Computed properties of Ga2TeSe (Pm)

This crystal was modelled from GaSe (R3m) by replacing 50% of the Se by Te in an ordered pattern.

Method
Structure relaxed by rVV10 in our DFT code. Also run on that structure: the hybrid HSE06+D3(BJ) (VASP) and the hybrid HISS+SOC (our DFT code).

Computing times, on virtual CPUs of a shared AMD EPYC server
Method | k-points | One run
rVV10 (our DFT code) | 7×4×4 | 92 s on 1 CPU
r2SCAN+D3(BJ) (GPAW) | 7×4×4 | not given
MS-B86bl (VASP) | 7×4×4 | not given
HISS+SOC (our DFT code) | 4×3×2 | 4.4 min on 4 CPUs
HSE06+D3(BJ) (VASP) | 4×3×2 | not given
One run is the wall time to compute the 8-atom cell from scratch, at fixed geometry with those k-points, plus any analysis of its bands, orbitals and charges, which differs between methods.

HISS is a doubly range-separated hybrid on PBE, with exact exchange only at middle range. The geometry comes from the rVV10 functional, which tends to make lattice constants too large, by up to about 3%.

Structure
data_Ga2TeSe
_symmetry_space_group_name_H-M 'Pm'
_symmetry_Int_Tables_number 6
_cell_length_a 6.921
_cell_length_b 4.022
_cell_length_c 8.62
_cell_angle_alpha 90
_cell_angle_beta 107.01
_cell_angle_gamma 90
loop_
_atom_site_label
_atom_site_fract_x
_atom_site_fract_y
_atom_site_fract_z
Ga1 0.0001 0 0.9886
Ga2 0.4829 0.5 0.9904
Ga3 0.593 0.5 0.2916
Ga4 0.1094 0 0.2885
Te1 0.7656 0.5 0.8293
Se1 0.2765 0 0.8522
Se2 0.4842 0 0.4283
Te2 0.9946 0.5 0.4503

Properties
Property | Method and value
Band gap (eV) | rVV10 gives 0.09, HSE06+D3(BJ) gives 0.95, HISS+SOC gives 1.16
Formation energy (eV/atom) | rVV10 gives −0.433
Volume per atom (Å³) | rVV10 gives 28.68
Bulk modulus (GPa) | rVV10 gives 28

The rVV10 gap is so narrow that the bands may be crossed or inverted. The machine-learned potential PET-OMAD-S+D3(BJ) disagrees on the volume per atom, giving 25.42 Å³. Local-orbital LDA in the program CP2K disagrees on the volume per atom, giving 26.55 Å³.

Stability
At 0 K, rVV10 finds no imaginary vibration at the zone centre. Its rVV10 energy of mixing from GaSe and GaTe in the R3m structure is +12 meV/atom.